Relaxed structures from a DFT study of H on Se's site in CdSe (P63mc)

They can include metastable forms and reference structures, such as a clean host or a free molecule. Learned potentials proposed many of the starting structures, and made any amorphous part.

A periodic cell (Cd24HSe23, charge -1), relaxed in HSE06:
48
Lattice="8.6326 0 -7.0431 -4.3163 7.476 -7.0431 4.3163 7.476 7.0431" pbc="T T T"
Cd 6.024 8.768 -11.092
Se 6.435 8.729 -8.24
Se 4.355 4.957 -7.97
Se 2.271 8.711 -8.047
Cd 6.549 6.265 -7.21
Cd 2.214 6.24 -7.08
Cd 0.114 9.944 -7.12
Cd 4.388 9.934 -7.057
Cd 8.556 9.905 -7.146
Cd 4.402 2.478 -7.031
Cd 6.542 13.76 -7.006
Cd 8.822 2.078 -6.406
Se 6.411 6.392 -4.525
Se -0.106 9.922 -4.464
Se 8.665 9.935 -4.46
Se 4.489 2.472 -4.392
Se -2.046 6.132 -4.388
Se 2.127 6.208 -4.406
Se 4.273 10.043 -4.405
Se 6.584 13.908 -4.358
Cd 7.038 1.624 -3.707
H 7.704 3.409 -3.561
Cd 4.353 5 -3.611
Cd 2.087 8.727 -3.555
Cd 8.668 12.453 -3.6
Cd 4.415 12.574 -3.592
Cd 2.288 1.235 -3.538
Cd 6.45 8.822 -3.523
Cd -0.035 12.395 -3.53
Cd 0.057 4.86 -3.357
Cd 8.43 5.088 -3.413
Se 2.258 1.182 -0.896
Se 4.328 4.988 -0.929
Se 2.146 8.657 -0.887
Se 6.529 8.72 -0.877
Se 0.038 12.442 -0.874
Se 4.401 12.405 -0.932
Se 8.689 5.027 -0.77
Se 10.944 8.773 -0.827
Se 0.009 4.707 -0.694
Cd 2.104 6.139 0.003
Cd 6.469 6.218 0.01
Cd 4.324 9.924 -0.02
Cd 2.263 13.633 0
Se 4.385 9.889 2.633
Se 2.063 6.147 2.688
Se 6.457 6.207 2.655
Cd 2.2 8.675 3.547

A periodic cell (Cd24HSe23, net moment 1 μB), relaxed in HSE06:
48
Lattice="8.6326 0 -7.0431 -4.3163 7.476 -7.0431 4.3163 7.476 7.0431" pbc="T T T"
Cd 4.273 5.017 -10.563
Se 2.206 8.743 -7.951
Se 4.311 4.992 -7.926
Se 6.449 8.736 -7.885
Cd 4.302 2.518 -7.036
Cd 6.439 6.227 -7.011
Cd 2.169 6.255 -7.049
Cd 4.281 10.014 -6.96
Cd 8.64 9.962 -7.022
Cd 6.501 13.678 -6.983
Se 4.41 2.535 -4.399
Se -2.171 6.202 -4.447
Se 6.509 6.215 -4.384
Se 2.145 6.292 -4.406
Se 0.058 10.015 -4.425
Se 8.642 9.995 -4.389
Se 6.555 13.949 -4.359
Se 4.389 10.049 -4.34
H 8.132 2.829 -3.922
Cd 2.282 1.218 -3.567
Cd 0.012 4.953 -3.607
Cd 4.298 5.038 -3.56
Cd 10.71 8.57 -3.592
Cd 6.738 1.558 -3.546
Cd 8.484 4.676 -3.515
Cd 6.512 8.713 -3.497
Cd 2.238 8.784 -3.49
Cd 4.425 12.577 -3.511
Cd -1.748 8.504 -3.376
Se 2.236 1.234 -0.887
Se -0.011 5.043 -0.924
Se 4.336 5.006 -0.905
Se 8.664 4.979 -0.884
Se 6.479 8.72 -0.852
Se 10.725 8.668 -0.92
Se 0 12.449 -0.873
Se 4.348 12.447 -0.862
Se 2.162 8.7 -0.84
Cd -0.014 2.476 -0.741
Cd 2.171 13.677 -0.054
Cd 4.383 2.533 -0.037
Cd 2.188 6.199 0.029
Cd 6.505 6.222 -0.005
Cd 4.321 9.955 0.043
Se 6.497 6.206 2.642
Se 2.017 6.037 2.659
Se 4.322 9.869 2.719
Cd 4.298 5.038 3.533

A periodic cell (Cd24HSe23, charge +1), relaxed in DD-RSH-CAM:
48
Lattice="8.6326 0 -7.0431 -4.3163 7.476 -7.0431 4.3163 7.476 7.0431" pbc="T T T"
Cd 4.264 5.021 -10.556
Se 4.297 4.989 -7.922
Se 2.19 8.733 -7.939
Se 6.444 8.72 -7.886
Cd 2.151 6.243 -7.044
Cd 6.43 6.212 -7.008
Cd 8.629 9.947 -7.015
Cd 4.273 9.998 -6.969
Cd 6.489 13.672 -6.983
Se 4.362 2.538 -4.412
Se -2.172 6.194 -4.443
Se 6.483 6.215 -4.381
Se 2.117 6.288 -4.4
Se 0.073 10.008 -4.419
Se 8.631 9.997 -4.383
Se 6.532 13.936 -4.356
Se 4.392 10.039 -4.346
H 8.097 2.809 -3.934
Cd 0.001 4.933 -3.592
Cd 4.271 5.034 -3.557
Cd 10.691 8.558 -3.587
Cd 6.655 1.553 -3.53
Cd 8.47 4.688 -3.511
Cd 6.512 8.707 -3.486
Cd 2.252 8.777 -3.486
Cd 4.401 12.562 -3.507
Cd -1.66 8.456 -3.347
Se 2.217 1.22 -0.89
Se -0.023 5.026 -0.916
Se 4.322 4.987 -0.902
Se 8.651 4.967 -0.872
Se 10.712 8.662 -0.916
Se -0.011 12.437 -0.858
Se 4.336 12.426 -0.858
Se 2.146 8.688 -0.838
Se 6.46 8.705 -0.843
Cd -0.028 2.464 -0.731
Cd 2.166 13.665 -0.058
Cd 4.362 2.515 -0.034
Cd 2.179 6.185 0.022
Cd 6.487 6.205 -0.003
Cd 4.304 9.937 0.047
Cd 8.598 9.989 -0.008
Se 6.478 6.193 2.649
Se 2.014 6.029 2.656
Se 4.298 9.86 2.722
Cd 6.572 8.682 3.474
Cd 4.284 5.023 3.55

A periodic cell (Cd24HSe23, charge -1), relaxed in DD-RSH-CAM:
48
Lattice="8.6326 0 -7.0431 -4.3163 7.476 -7.0431 4.3163 7.476 7.0431" pbc="T T T"
Cd 6.031 8.767 -11.083
Se 6.436 8.729 -8.239
Se 4.354 4.956 -7.97
Se 2.271 8.71 -8.046
Cd 6.548 6.264 -7.212
Cd 2.213 6.24 -7.08
Cd 0.113 9.944 -7.121
Cd 4.388 9.934 -7.058
Cd 8.557 9.905 -7.147
Cd 4.403 2.478 -7.032
Cd 6.543 13.762 -7.007
Cd 8.82 2.096 -6.418
Se 6.41 6.396 -4.528
Se -0.106 9.92 -4.463
Se 8.665 9.934 -4.461
Se 4.49 2.469 -4.392
Se -2.042 6.132 -4.385
Se 2.128 6.205 -4.405
Se 4.271 10.042 -4.405
Se 6.583 13.906 -4.357
Cd 7.032 1.618 -3.703
H 7.697 3.411 -3.557
Cd 4.356 4.998 -3.613
Cd 2.087 8.725 -3.555
Cd 8.669 12.452 -3.6
Cd 4.412 12.574 -3.593
Cd 2.288 1.235 -3.538
Cd 6.449 8.825 -3.522
Cd -0.035 12.393 -3.529
Cd 0.059 4.858 -3.356
Cd 8.43 5.093 -3.414
Se 2.257 1.183 -0.897
Se 4.328 4.988 -0.931
Se 2.146 8.655 -0.887
Se 6.529 8.72 -0.876
Se 0.04 12.443 -0.872
Se 4.401 12.404 -0.934
Se 8.69 5.027 -0.769
Se 10.944 8.775 -0.832
Se 0.01 4.707 -0.693
Cd 2.106 6.138 0.004
Cd 6.469 6.218 0.011
Cd 4.323 9.923 -0.021
Cd 2.265 13.633 0.001
Se 4.386 9.889 2.631
Se 2.064 6.146 2.688
Se 6.454 6.206 2.657
Cd 2.201 8.676 3.545

A periodic cell (Cd24HSe23, net moment 1 μB), relaxed in DD-RSH-CAM:
48
Lattice="8.6326 0 -7.0431 -4.3163 7.476 -7.0431 4.3163 7.476 7.0431" pbc="T T T"
Cd 4.281 5.016 -10.56
Se 2.208 8.751 -7.975
Se 4.305 4.993 -7.92
Se 6.437 8.739 -7.902
Cd 2.164 6.268 -7.057
Cd 4.295 2.517 -7.028
Cd 6.436 6.235 -7.011
Cd 4.284 10.006 -6.957
Cd 8.629 9.957 -7.024
Cd 6.492 13.666 -6.989
Se 4.435 2.539 -4.387
Se -2.173 6.207 -4.445
Se 6.514 6.211 -4.379
Se 2.139 6.303 -4.408
Se 0.046 10.01 -4.424
Se 8.651 9.993 -4.385
Se 6.562 13.948 -4.361
Se 4.398 10.052 -4.334
H 8.19 2.809 -3.964
Cd 2.302 1.22 -3.56
Cd 6.782 1.552 -3.577
Cd 0.012 4.952 -3.611
Cd 4.291 5.046 -3.558
Cd 10.719 8.571 -3.58
Cd 8.502 4.671 -3.536
Cd 6.522 8.709 -3.493
Cd 2.24 8.796 -3.488
Cd 4.432 12.579 -3.51
Cd -1.859 8.561 -3.431
Se 2.233 1.232 -0.873
Se -0.02 5.038 -0.919
Se 4.33 5.006 -0.902
Se 8.656 4.97 -0.897
Se 10.721 8.666 -0.902
Se -0.005 12.443 -0.879
Se 4.345 12.441 -0.856
Se 2.155 8.701 -0.835
Se 6.472 8.718 -0.842
Cd -0.02 2.472 -0.668
Cd 2.166 13.67 -0.053
Cd 4.386 2.528 -0.038
Cd 2.179 6.197 0.025
Cd 6.506 6.217 -0.006
Cd 4.314 9.951 0.056
Se 6.504 6.208 2.645
Se 2.022 6.044 2.66
Se 4.332 9.865 2.736
Cd 4.304 5.032 3.525
